Relaxed structures: CuSe2

In CuSe2, every Cu atom was replaced by Nb, Ta or Au. Each began in the structure of CuSe2, and the atoms and the lattice relaxed within its symmetry.

CuSe2 (P63/mmc), relaxed in BLYP (VASP):
{"group": "P6_3/mmc", "cell": {"a": 4.006, "c": 9.961}, "sites": [["Cu", "2a", 0, 0, 0], ["Se", "4f", "1/3", "2/3", 0.1283]]}

CuSe2 (P63/mmc), relaxed in SCAN+rVV10 (VASP):
{"group": "P6_3/mmc", "cell": {"a": 3.808, "c": 9.725}, "sites": [["Cu", "2a", 0, 0, 0], ["Se", "4f", "1/3", "2/3", 0.1285]]}

CuSe2 (P63/mmc), relaxed in r2SCAN+SOC (our DFT code):
{"group": "P6_3/mmc", "cell": {"a": 3.838, "c": 9.75}, "sites": [["Cu", "2a", 0, 0, 0], ["Se", "4f", "1/3", "2/3", 0.129]]}

CuSe2 (P63/mmc), relaxed in HSE06 (our DFT code):
{"group": "P6_3/mmc", "cell": {"a": 3.878, "c": 9.631}, "sites": [["Cu", "2a", 0, 0, 0], ["Se", "4f", "1/3", "2/3", 0.13]]}

CuSe2 (P63/mmc), relaxed in rev-vdW-DF2 (CP2K):
{"group": "P6_3/mmc", "cell": {"a": 3.86, "c": 9.94}, "sites": [["Cu", "2a", 0, 0, 0], ["Se", "4f", "1/3", "2/3", 0.1276]]}

NbSe2 (P63/mmc), relaxed in r2SCAN (our DFT code):
{"group": "P6_3/mmc", "cell": {"a": 3.51, "c": 14.392}, "sites": [["Nb", "2a", 0, 0, 0], ["Se", "4f", "1/3", "2/3", 0.1139]]}

NbSe2 (P63/mmc), relaxed in PBEsol (our DFT code):
{"group": "P6_3/mmc", "cell": {"a": 3.418, "c": 14.061}, "sites": [["Nb", "2a", 0, 0, 0], ["Se", "4f", "1/3", "2/3", 0.119]]}

NbSe2 (P63/mmc), relaxed in SCAN+rVV10 (VASP):
{"group": "P6_3/mmc", "cell": {"a": 3.469, "c": 13.893}, "sites": [["Nb", "2a", 0, 0, 0], ["Se", "4f", "1/3", "2/3", 0.1192]]}

NbSe2 (P63/mmc), relaxed in r2SCAN+SOC (our DFT code):
{"group": "P6_3/mmc", "cell": {"a": 3.507, "c": 14.399}, "sites": [["Nb", "2a", 0, 0, 0], ["Se", "4f", "1/3", "2/3", 0.114]]}

NbSe2 (P63/mmc), relaxed in HSE06 (our DFT code):
{"group": "P6_3/mmc", "cell": {"a": 3.463, "c": 14.851}, "sites": [["Nb", "2a", 0, 0, 0], ["Se", "4f", "1/3", "2/3", 0.1111]]}

NbSe2 (P63/mmc), relaxed in rev-vdW-DF2 (CP2K):
{"group": "P6_3/mmc", "cell": {"a": 3.482, "c": 13.869}, "sites": [["Nb", "2a", 0, 0, 0], ["Se", "4f", "1/3", "2/3", 0.1216]]}

TaSe2 (P63/mmc), relaxed in r2SCAN (our DFT code):
{"group": "P6_3/mmc", "cell": {"a": 3.508, "c": 14.445}, "sites": [["Se", "4f", "1/3", "2/3", 0.1126], ["Ta", "2a", 0, 0, 0]]}

TaSe2 (P63/mmc), relaxed in PBEsol (our DFT code):
{"group": "P6_3/mmc", "cell": {"a": 3.426, "c": 14.094}, "sites": [["Se", "4f", "1/3", "2/3", 0.1179], ["Ta", "2a", 0, 0, 0]]}

TaSe2 (P63/mmc), relaxed in SCAN+rVV10 (VASP):
{"group": "P6_3/mmc", "cell": {"a": 3.466, "c": 13.889}, "sites": [["Se", "4f", "1/3", "2/3", 0.1178], ["Ta", "2a", 0, 0, 0]]}

TaSe2 (P63/mmc), relaxed in r2SCAN+SOC (our DFT code):
{"group": "P6_3/mmc", "cell": {"a": 3.507, "c": 14.444}, "sites": [["Se", "4f", "1/3", "2/3", 0.1126], ["Ta", "2a", 0, 0, 0]]}

TaSe2 (P63/mmc), relaxed in HSE06 (our DFT code):
{"group": "P6_3/mmc", "cell": {"a": 3.481, "c": 15.049}, "sites": [["Se", "4f", "1/3", "2/3", 0.1087], ["Ta", "2a", 0, 0, 0]]}

TaSe2 (P63/mmc), relaxed in rev-vdW-DF2 (CP2K):
{"group": "P6_3/mmc", "cell": {"a": 3.484, "c": 13.847}, "sites": [["Se", "4f", "1/3", "2/3", 0.12], ["Ta", "2a", 0, 0, 0]]}

AuSe2 (P63/mmc), unstable to distortion according to a learned potential, relaxed in r2SCAN (our DFT code):
{"group": "P6_3/mmc", "cell": {"a": 4.095, "c": 10.113}, "sites": [["Au", "2a", 0, 0, 0], ["Se", "4f", "1/3", "2/3", 0.1327]]}

AuSe2 (P63/mmc), unstable to distortion according to a learned potential, relaxed in PBEsol (our DFT code):
{"group": "P6_3/mmc", "cell": {"a": 4.047, "c": 10.065}, "sites": [["Au", "2a", 0, 0, 0], ["Se", "4f", "1/3", "2/3", 0.1302]]}

AuSe2 (P63/mmc), unstable to distortion according to a learned potential, relaxed in BLYP (VASP):
{"group": "P6_3/mmc", "cell": {"a": 4.276, "c": 10.315}, "sites": [["Au", "2a", 0, 0, 0], ["Se", "4f", "1/3", "2/3", 0.1323]]}

AuSe2 (P63/mmc), unstable to distortion according to a learned potential, relaxed in SCAN+rVV10 (VASP):
{"group": "P6_3/mmc", "cell": {"a": 4.006, "c": 10.209}, "sites": [["Au", "2a", 0, 0, 0], ["Se", "4f", "1/3", "2/3", 0.1318]]}

AuSe2 (P63/mmc), unstable to distortion according to a learned potential, relaxed in r2SCAN+SOC (our DFT code):
{"group": "P6_3/mmc", "cell": {"a": 4.079, "c": 10.143}, "sites": [["Au", "2a", 0, 0, 0], ["Se", "4f", "1/3", "2/3", 0.1324]]}

AuSe2 (P63/mmc), unstable to distortion according to a learned potential, relaxed in HSE06 (our DFT code):
{"group": "P6_3/mmc", "cell": {"a": 4.144, "c": 9.872}, "sites": [["Au", "2a", 0, 0, 0], ["Se", "4f", "1/3", "2/3", 0.1323]]}

AuSe2 (P63/mmc), unstable to distortion according to a learned potential, relaxed in rev-vdW-DF2 (CP2K):
{"group": "P6_3/mmc", "cell": {"a": 4.082, "c": 10.343}, "sites": [["Au", "2a", 0, 0, 0], ["Se", "4f", "1/3", "2/3", 0.1312]]}

NbSe2 (P63/mmc), held on the lattice of CuSe2, relaxed in r2SCAN (our DFT code):
{"group": "P6_3/mmc", "cell": {"a": 3.838, "c": 9.742}, "sites": [["Nb", "2a", 0, 0, 0], ["Se", "4f", "1/3", "2/3", 0.1262]]}

NbSe2 (P63/mmc), held on the lattice of CuSe2, relaxed in PBEsol (our DFT code):
{"group": "P6_3/mmc", "cell": {"a": 3.789, "c": 9.701}, "sites": [["Nb", "2a", 0, 0, 0], ["Se", "4f", "1/3", "2/3", 0.1274]]}

NbSe2 (P63/mmc), held on the lattice of CuSe2, relaxed in SCAN+rVV10 (VASP):
{"group": "P6_3/mmc", "cell": {"a": 3.808, "c": 9.725}, "sites": [["Nb", "2a", 0, 0, 0], ["Se", "4f", "1/3", "2/3", 0.1271]]}

NbSe2 (P63/mmc), held on the lattice of CuSe2, relaxed in r2SCAN+SOC (our DFT code):
{"group": "P6_3/mmc", "cell": {"a": 3.838, "c": 9.75}, "sites": [["Nb", "2a", 0, 0, 0], ["Se", "4f", "1/3", "2/3", 0.1262]]}

NbSe2 (P63/mmc), held on the lattice of CuSe2, relaxed in HSE06 (our DFT code):
{"group": "P6_3/mmc", "cell": {"a": 3.878, "c": 9.631}, "sites": [["Nb", "2a", 0, 0, 0], ["Se", "4f", "1/3", "2/3", 0.1247]]}

NbSe2 (P63/mmc), held on the lattice of CuSe2, relaxed in rev-vdW-DF2 (CP2K):
{"group": "P6_3/mmc", "cell": {"a": 3.86, "c": 9.942}, "sites": [["Nb", "2a", 0, 0, 0], ["Se", "4f", "1/3", "2/3", 0.1265]]}
